Relaxed structures: GeSi5C5Sn

Biaxial strain was applied to GeSi5C5Sn in the (0001) plane. Positive strain is tensile. Indices refer to the conventional cell of the ordered crystal (P3m1). The atoms and the rest of the lattice relaxed, so that the only stress is the imposed one.

GeSi5C5Sn (P3m1), -1% biaxial strain in the (0001) plane, relaxed in PBE (VASP):
{"group": "P3m1", "cell": {"a": 3.219, "c": 16.828}, "sites": [["C", "1a", 0, 0, 0.0145], ["C", "1b", "1/3", "2/3", 0.3117], ["C", "1b", "1/3", "2/3", 0.8276], ["C", "1c", "2/3", "1/3", 0.1622], ["C", "1c", "2/3", "1/3", 0.6823], ["Ge", "1a", 0, 0, 0.4887], ["Si", "1a", 0, 0, 0.345], ["Si", "1b", "1/3", "2/3", 0.1975], ["Si", "1b", "1/3", "2/3", 0.7182], ["Si", "1c", "2/3", "1/3", 0.049], ["Si", "1c", "2/3", "1/3", 0.5702], ["Sn", "1a", 0, 0, 0.8829]]}

GeSi5C5Sn (P3m1), -0.5% biaxial strain in the (0001) plane, relaxed in PBE (VASP):
{"group": "P3m1", "cell": {"a": 3.235, "c": 16.801}, "sites": [["C", "1a", 0, 0, 0.0145], ["C", "1b", "1/3", "2/3", 0.3119], ["C", "1b", "1/3", "2/3", 0.8278], ["C", "1c", "2/3", "1/3", 0.1623], ["C", "1c", "2/3", "1/3", 0.6823], ["Ge", "1a", 0, 0, 0.4889], ["Si", "1a", 0, 0, 0.3449], ["Si", "1b", "1/3", "2/3", 0.1974], ["Si", "1b", "1/3", "2/3", 0.7182], ["Si", "1c", "2/3", "1/3", 0.049], ["Si", "1c", "2/3", "1/3", 0.57], ["Sn", "1a", 0, 0, 0.8827]]}

GeSi5C5Sn (P3m1), +0.5% biaxial strain in the (0001) plane, relaxed in PBE (VASP):
{"group": "P3m1", "cell": {"a": 3.268, "c": 16.719}, "sites": [["C", "1a", 0, 0, 0.0146], ["C", "1b", "1/3", "2/3", 0.3126], ["C", "1b", "1/3", "2/3", 0.8279], ["C", "1c", "2/3", "1/3", 0.1628], ["C", "1c", "2/3", "1/3", 0.6819], ["Ge", "1a", 0, 0, 0.4899], ["Si", "1a", 0, 0, 0.3453], ["Si", "1b", "1/3", "2/3", 0.1976], ["Si", "1b", "1/3", "2/3", 0.7176], ["Si", "1c", "2/3", "1/3", 0.0489], ["Si", "1c", "2/3", "1/3", 0.5689], ["Sn", "1a", 0, 0, 0.8821]]}

GeSi5C5Sn (P3m1), +1% biaxial strain in the (0001) plane, relaxed in PBE (VASP):
{"group": "P3m1", "cell": {"a": 3.284, "c": 16.68}, "sites": [["C", "1a", 0, 0, 0.0146], ["C", "1b", "1/3", "2/3", 0.3129], ["C", "1b", "1/3", "2/3", 0.828], ["C", "1c", "2/3", "1/3", 0.163], ["C", "1c", "2/3", "1/3", 0.6816], ["Ge", "1a", 0, 0, 0.4903], ["Si", "1a", 0, 0, 0.3456], ["Si", "1b", "1/3", "2/3", 0.1976], ["Si", "1b", "1/3", "2/3", 0.7174], ["Si", "1c", "2/3", "1/3", 0.0488], ["Si", "1c", "2/3", "1/3", 0.5684], ["Sn", "1a", 0, 0, 0.8818]]}

GeSi5C5Sn (P3m1), +1% biaxial strain in the (0001) plane, other dimensions held, relaxed in PBE (VASP):
{"group": "P3m1", "cell": {"a": 3.284, "c": 16.768}, "sites": [["C", "1a", 0, 0, 0.0145], ["C", "1b", "1/3", "2/3", 0.3127], ["C", "1b", "1/3", "2/3", 0.8279], ["C", "1c", "2/3", "1/3", 0.1628], ["C", "1c", "2/3", "1/3", 0.6817], ["Ge", "1a", 0, 0, 0.4904], ["Si", "1a", 0, 0, 0.3456], ["Si", "1b", "1/3", "2/3", 0.1976], ["Si", "1b", "1/3", "2/3", 0.7176], ["Si", "1c", "2/3", "1/3", 0.0488], ["Si", "1c", "2/3", "1/3", 0.5687], ["Sn", "1a", 0, 0, 0.8818]]}
